Relaxed structures: NaBiTe2

Films of NaBiTe2 with (11-20) faces were cut to different thicknesses. Each has the bulk's composition, and bare surfaces. Indices refer to the conventional cell of the ordered crystal (R-3m). On the cubic axes of the simpler crystal in which Na and Bi aren't told apart, (11-20) is of the type {110}. The in-plane lattice was held at the bulk's, and all atoms relaxed.

The (11-20) surface of NaBiTe2 (R-3m), 4.5 Å film, relaxed in PBE (GPAW):
8
Lattice="8.0638 0.0026 0 -2.5198 7.3859 0 0 0 15.2557" pbc="T T F"
Te 1.263 1.77 6.433
Te 4.281 5.618 6.433
Na 4.032 0.001 6.919
Bi -1.26 3.693 6.925
Bi 0 0 8.331
Na 2.772 3.694 8.337
Te 5.541 1.925 8.822
Te 0.003 5.463 8.822

The (11-20) surface of NaBiTe2 (R-3m), 6.8 Å film, relaxed in PBE (GPAW):
12
Lattice="8.0638 0.0026 0 -2.5198 7.3859 0 0 0 17.5114" pbc="T T F"
Na 4.032 0.001 6.457
Te 1.248 1.876 6.55
Te 4.296 5.512 6.55
Bi -1.26 3.693 6.726
Bi 0 0 8.756
Te 5.521 1.849 8.756
Na 2.772 3.694 8.756
Te 0.023 5.54 8.756
Bi -1.26 3.693 10.786
Te 1.248 1.876 10.962
Te 4.296 5.512 10.962
Na 4.032 0.001 11.055

The (11-20) surface of NaBiTe2 (R-3m), 9.0 Å film, relaxed in PBE (GPAW):
16
Lattice="8.0638 0.0026 0 -2.5198 7.3859 0 0 0 19.7671" pbc="T T F"
Te 1.239 1.791 6.354
Te 4.305 5.598 6.354
Na 4.032 0.001 6.691
Bi -1.26 3.693 6.841
Na 2.772 3.694 8.285
Bi 0 0 8.351
Te 5.507 1.885 8.733
Te 0.037 5.504 8.733
Te 1.297 1.811 11.034
Te 4.247 5.577 11.034
Bi -1.26 3.693 11.416
Na 4.032 0.001 11.482
Bi 0 0 12.926
Na 2.772 3.694 13.076
Te 5.564 1.905 13.413
Te -0.02 5.484 13.413
